Relaxed structures: BiSbTe3

A uniaxial stress strained a sheet of BiSbTe3 along a shortest lattice vector. Positive strain is tensile. The atoms and the rest of the lattice relaxed, so that the only stress is the imposed one.

A sheet of BiSbTe3, relaxed in PBEsol (GPAW):
10
Lattice="0 -7.4264 0 4.2791 0 0 0 0 20.5043" pbc="T T F"
Te 3.209 -4.389 6.535
Te 1.07 -0.56 6.55
Sb 3.209 -6.788 8.212
Bi 1.07 -3.1 8.29
Te 1.07 -5.622 10.226
Te 3.209 -1.804 10.278
Bi 3.209 -4.326 12.214
Sb 1.07 -0.639 12.292
Te 3.209 -6.866 13.954
Te 1.07 -3.037 13.969

A sheet of BiSbTe3, relaxed in MS2 (VASP):
10
Lattice="0 -7.4417 0 4.2868 0 0 0 0 20.5043" pbc="T T F"
Te 3.215 -4.394 6.542
Te 1.072 -0.564 6.551
Sb 3.215 -6.798 8.195
Bi 1.072 -3.109 8.311
Te 1.072 -5.637 10.223
Te 3.215 -1.805 10.281
Bi 3.215 -4.333 12.193
Sb 1.072 -0.644 12.309
Te 3.215 -6.877 13.953
Te 1.072 -3.048 13.962

A sheet of BiSbTe3, +1% uniaxial strain along a shortest lattice vector, relaxed in PBEsol (GPAW):
10
Lattice="0 -7.4065 0 4.3228 0 0 0 0 20.5043" pbc="T T F"
Te 3.242 -4.354 6.549
Te 1.081 -0.535 6.565
Sb 3.242 -6.755 8.22
Bi 1.081 -3.077 8.297
Te 1.081 -5.607 10.226
Te 3.242 -1.8 10.278
Bi 3.242 -4.329 12.207
Sb 1.081 -0.651 12.285
Te 3.242 -6.872 13.94
Te 1.081 -3.053 13.955

A sheet of BiSbTe3, +2% uniaxial strain along a shortest lattice vector, relaxed in PBEsol (GPAW):
10
Lattice="0 -7.3862 0 4.3656 0 0 0 0 20.5043" pbc="T T F"
Te 3.274 -4.318 6.563
Te 1.091 -0.51 6.578
Sb 3.274 -6.723 8.227
Bi 1.091 -3.055 8.303
Te 1.091 -5.591 10.226
Te 3.274 -1.795 10.278
Bi 3.274 -4.331 12.201
Sb 1.091 -0.663 12.278
Te 3.274 -6.876 13.926
Te 1.091 -3.068 13.941

A sheet of BiSbTe3, +4% uniaxial strain along a shortest lattice vector, relaxed in PBEsol (GPAW):
10
Lattice="0 -7.3459 0 4.4512 0 0 0 0 20.5043" pbc="T T F"
Te 3.338 -4.248 6.591
Te 1.113 -0.46 6.607
Sb 3.338 -6.659 8.241
Bi 1.113 -3.011 8.315
Te 1.113 -5.559 10.226
Te 3.338 -1.787 10.278
Bi 3.338 -4.335 12.189
Sb 1.113 -0.687 12.263
Te 3.338 -6.886 13.897
Te 1.113 -3.098 13.914

A sheet of BiSbTe3, +4% uniaxial strain along a shortest lattice vector, relaxed in MS2 (VASP):
10
Lattice="0 -7.3605 0 4.4589 0 0 0 0 20.5043" pbc="T T F"
Te 3.344 -4.251 6.598
Te 1.115 -0.463 6.607
Sb 3.344 -6.667 8.223
Bi 1.115 -3.017 8.336
Te 1.115 -5.573 10.222
Te 3.344 -1.788 10.282
Bi 3.344 -4.343 12.168
Sb 1.115 -0.693 12.281
Te 3.344 -6.897 13.897
Te 1.115 -3.11 13.906

A sheet of BiSbTe3, +4% uniaxial strain along a shortest lattice vector, other dimensions held, relaxed in PBEsol (GPAW):
10
Lattice="0 -7.4261 0 4.4512 0 0 0 0 20.5043" pbc="T T F"
Te 3.338 -4.322 6.61
Te 1.113 -0.483 6.63
Sb 3.338 -6.744 8.256
Bi 1.113 -3.058 8.322
Te 1.113 -5.614 10.23
Te 3.338 -1.812 10.275
Bi 3.338 -4.368 12.183
Sb 1.113 -0.682 12.248
Te 3.338 -6.943 13.874
Te 1.113 -3.104 13.895
